Relaxed structures: In4P3As

In In4P3As, one In atom in 16 (site 4 of 4) was replaced by Al, Ga or Cd. All runs used one cell of 32 atoms, in which the atoms and the lattice relaxed.

Al substituting for In (site 4 of 4) in In4P3As (R3m), 1 in 16, relaxed in r2SCAN (VASP):
{"group": "R3m", "cell": {"a": 8.382, "c": 41.068}, "sites": [["Al", "3a", 0, 0, 0.2505], ["As", "3a", 0, 0, 0.4377], ["As", "9b", 0.1669, 0.3338, 0.7716], ["In", "3a", 0, 0, 0.5016], ["In", "3a", 0, 0, 0.748], ["In", "3a", 0, 0, 0.9995], ["In", "9b", 0.0003, 0.5002, 0.2506], ["In", "9b", 0.0004, 0.5002, 0.7483], ["In", "9b", 0.0024, 0.5012, 0.9985], ["In", "9b", 0.168, 0.3361, 0.8359], ["P", "3a", 0, 0, 0.1922], ["P", "3a", 0, 0, 0.6853], ["P", "3a", 0, 0, 0.9375], ["P", "9b", 0.0004, 0.5002, 0.1886], ["P", "9b", 0.0158, 0.5079, 0.9361], ["P", "9b", 0.1667, 0.3335, 0.0196]]}

Al substituting for In (site 4 of 4) in In4P3As (R3m), 1 in 16, relaxed in PBE (VASP):
{"group": "R3m", "cell": {"a": 8.464, "c": 41.466}, "sites": [["Al", "3a", 0, 0, 0.2506], ["As", "3a", 0, 0, 0.4377], ["As", "9b", 0.1669, 0.3338, 0.7716], ["In", "3a", 0, 0, 0.5018], ["In", "3a", 0, 0, 0.7479], ["In", "3a", 0, 0, 0.9995], ["In", "9b", 0.0001, 0.5001, 0.2507], ["In", "9b", 0.0004, 0.5002, 0.7482], ["In", "9b", 0.0024, 0.5012, 0.9985], ["In", "9b", 0.1681, 0.3361, 0.836], ["P", "3a", 0, 0, 0.1924], ["P", "3a", 0, 0, 0.6852], ["P", "3a", 0, 0, 0.9375], ["P", "9b", 0.0004, 0.5002, 0.1887], ["P", "9b", 0.0161, 0.508, 0.936], ["P", "9b", 0.1668, 0.3335, 0.0195]]}

Ga substituting for In (site 4 of 4) in In4P3As (R3m), 1 in 16, relaxed in r2SCAN (VASP):
{"group": "R3m", "cell": {"a": 8.383, "c": 41.073}, "sites": [["As", "3a", 0, 0, 0.4377], ["As", "9b", 0.1669, 0.3338, 0.7716], ["Ga", "3a", 0, 0, 0.2504], ["In", "3a", 0, 0, 0.5016], ["In", "3a", 0, 0, 0.748], ["In", "3a", 0, 0, 0.9995], ["In", "9b", 0.0001, 0.5001, 0.2506], ["In", "9b", 0.0004, 0.5002, 0.7483], ["In", "9b", 0.0026, 0.5013, 0.9986], ["In", "9b", 0.1679, 0.3358, 0.8359], ["P", "3a", 0, 0, 0.192], ["P", "3a", 0, 0, 0.6852], ["P", "3a", 0, 0, 0.9375], ["P", "9b", 0.0004, 0.5002, 0.1886], ["P", "9b", 0.0153, 0.5076, 0.9361], ["P", "9b", 0.1667, 0.3334, 0.0196]]}

Ga substituting for In (site 4 of 4) in In4P3As (R3m), 1 in 16, relaxed in PBE (VASP):
{"group": "R3m", "cell": {"a": 8.468, "c": 41.479}, "sites": [["As", "3a", 0, 0, 0.9377], ["As", "9b", 0.1669, 0.3338, 0.2716], ["Ga", "3a", 0, 0, 0.7505], ["In", "3a", 0, 0, 0.0018], ["In", "3a", 0, 0, 0.2479], ["In", "3a", 0, 0, 0.4995], ["In", "9b", 0.0004, 0.5002, 0.2482], ["In", "9b", 0.0025, 0.5012, 0.4986], ["In", "9b", 0.1667, 0.3334, 0.084], ["In", "9b", 0.1679, 0.3357, 0.336], ["P", "3a", 0, 0, 0.1852], ["P", "3a", 0, 0, 0.4375], ["P", "3a", 0, 0, 0.692], ["P", "9b", 0.0003, 0.5002, 0.6887], ["P", "9b", 0.0148, 0.5074, 0.4362], ["P", "9b", 0.1667, 0.3335, 0.5195]]}

Cd substituting for In (site 4 of 4) in In4P3As (R3m), 1 in 16, relaxed in r2SCAN (VASP):
{"group": "R3m", "cell": {"a": 8.4, "c": 41.426}, "sites": [["As", "3a", 0, 0, 0.4382], ["As", "9b", 0.0005, 0.5002, 0.4381], ["Cd", "3a", 0, 0, 0.2503], ["In", "3a", 0, 0, 0.5023], ["In", "3a", 0, 0, 0.7477], ["In", "3a", 0, 0, 0.9989], ["In", "9b", 0.0002, 0.5001, 0.7476], ["In", "9b", 0.0037, 0.5018, 0.2511], ["In", "9b", 0.1674, 0.3348, 0.3319], ["In", "9b", 0.168, 0.3361, 0.8354], ["P", "3a", 0, 0, 0.1885], ["P", "3a", 0, 0, 0.6866], ["P", "3a", 0, 0, 0.9372], ["P", "9b", 0.0007, 0.5004, 0.9375], ["P", "9b", 0.1669, 0.3338, 0.0195], ["P", "9b", 0.167, 0.334, 0.5222]]}

Cd substituting for In (site 4 of 4) in In4P3As (R3m), 1 in 16, relaxed in PBE (VASP):
{"group": "R3m", "cell": {"a": 8.484, "c": 41.837}, "sites": [["As", "3a", 0, 0, 0.4382], ["As", "9b", 0.0005, 0.5002, 0.4381], ["Cd", "3a", 0, 0, 0.2504], ["In", "3a", 0, 0, 0.5025], ["In", "3a", 0, 0, 0.7475], ["In", "3a", 0, 0, 0.9988], ["In", "9b", 0.0001, 0.5001, 0.7474], ["In", "9b", 0.004, 0.502, 0.2513], ["In", "9b", 0.1674, 0.3349, 0.3318], ["In", "9b", 0.1681, 0.3361, 0.8356], ["P", "3a", 0, 0, 0.1887], ["P", "3a", 0, 0, 0.6865], ["P", "3a", 0, 0, 0.9372], ["P", "9b", 0.0014, 0.5007, 0.9375], ["P", "9b", 0.1669, 0.3338, 0.0194], ["P", "9b", 0.167, 0.334, 0.5224]]}
